Computed properties of Cs2SrCdBr6 (Fm-3m)

This crystal was built from Cs2MgCdBr6 (Fm-3m) by replacing Mg by Sr.

Structure relaxed by HSE06 in the program VASP. Relaxed separately: r2SCAN (VASP) and the machine-learned potential PET-MAD-S 1.6.

Computing times, on virtual CPUs of a shared Intel Xeon server
Method | k-points | One run
HSE06 (VASP) | 3×3×3 | 4.9 min on 8 CPUs
r2SCAN (VASP) | 4×4×4 | 2 min on 2 CPUs
r2SCAN+rVV10 (VASP) | 4×4×4 | 8.8 min on 1 CPU
mBEEF (VASP) | 4×4×4 | 4.1 min on 2 CPUs
Hartree-Fock (VASP) | 2×2×2 | 8.3 min on 1 CPU
PET-MAD-S 1.6 | n/a | under 1 s on 1 CPU
One run is the wall time to compute the 10-atom cell from scratch, at fixed geometry with those k-points, plus any analysis of its bands, orbitals and charges, which differs between methods. Semilocal runs correct the energies, forces and stresses of HSE06 (VASP) for a coarse k-mesh, and a single run's time leaves them out.

A machine-learned potential finds that this structure, once disturbed, distorts and gains at least 5 meV per atom. The formation energy's elemental references include the Br2 molecule.

The crystal is cubic (Fm-3m). Its primitive cell in POSCAR format:
Cs2SrCdBr6
1.0
0 5.7739 5.7739
5.7739 0 5.7739
5.7739 5.7739 0
Sr Br Cd Cs
1 6 1 2
Direct
0 0 0
0.7404 0.2596 0.2596
0.2596 0.7404 0.7404
0.2596 0.7404 0.2596
0.7404 0.2596 0.7404
0.2596 0.2596 0.7404
0.7404 0.7404 0.2596
0.5 0.5 0.5
0.25 0.25 0.25
0.75 0.75 0.75

At 0 K, PBEsol in the program VASP finds it unstable, with imaginary vibration at the zone centre (down to 28i cm⁻¹).

Property | HSE06 | r2SCAN | PET-MAD-S 1.6
Band gap (eV) | 4.26 | 3.72 | n/a
Formation energy (eV/atom) | −1.829 | −1.986 | −1.997
Volume per atom (Å³) | 38.50 | 37.96 | 37.85
Bulk modulus (GPa) | n/a | n/a | 22

In HSE06 the gap is direct; the valence edge is mainly Br p. Hartree-Fock typically makes a semiconductor's gap 5.9 eV too wide. Hartree-Fock in the program VASP disagrees on the band gap, giving 11.33 eV. Local-orbital LDA in the program GPAW disagrees on the band gap, giving 2.59 eV.